Trigonal Na2HgCl3 from first principles

This crystal was derived from Ag2AuCl3 (P-3m1; itself made from AgCl by substitution) by replacing Ag by Na, then replacing Au by Hg.

Method
GPAW relaxed the cell in PBEsol, with GPAW's PBE PAW data sets, plane waves to 550 eV, Gaussian smearing of 0.1 eV. A copy was also relaxed with the machine-learned potential PET-OMAD-S.

Computing times, on virtual CPUs of a shared server
Method | k-points | One run
PBEsol (GPAW) | 10×10×4 | 2.5 min on 2 CPUs
PET-OMAD-S | n/a | under 1 s on 1 CPU
One run is the wall time to compute the 6-atom cell from scratch, at fixed geometry with those k-points, plus any analysis of its bands, orbitals and charges, which differs between methods.

A machine-learned potential finds that this structure, once disturbed, distorts and gains at least 65 meV per atom. The density of states is a broadened average over interpolated bands, and can be 20% or more from the value at the Fermi level itself.

Properties
Property | PBEsol | PET-OMAD-S
Formation energy (eV/atom) | −1.256 | −1.227
Volume per atom (Å³) | 23.52 | 23.63
Bulk modulus (GPa) | n/a | 29
Density of states at E_F (states/eV per atom) | 0.74 | n/a

It has no band gap in PBEsol, and the states at the Fermi level are mainly Hg s and Cl p.

Stability
At 0 K, PET-OMAD-S finds it unstable, with imaginary vibration in a supercell of 24 atoms (down to 101i cm⁻¹).

Structure
The crystal is trigonal (P-3m1). Its primitive cell in extended XYZ format, in Å:
6
Lattice="4.0249 0 0 -2.0124 3.4856 0 0 0 10.0573" pbc="T T T"
Cl 2.012 1.162 8.198
Cl 0 2.324 1.86
Cl 0 0 5.029
Na 0 2.324 6.622
Na 2.012 1.162 3.436
Hg 0 0 0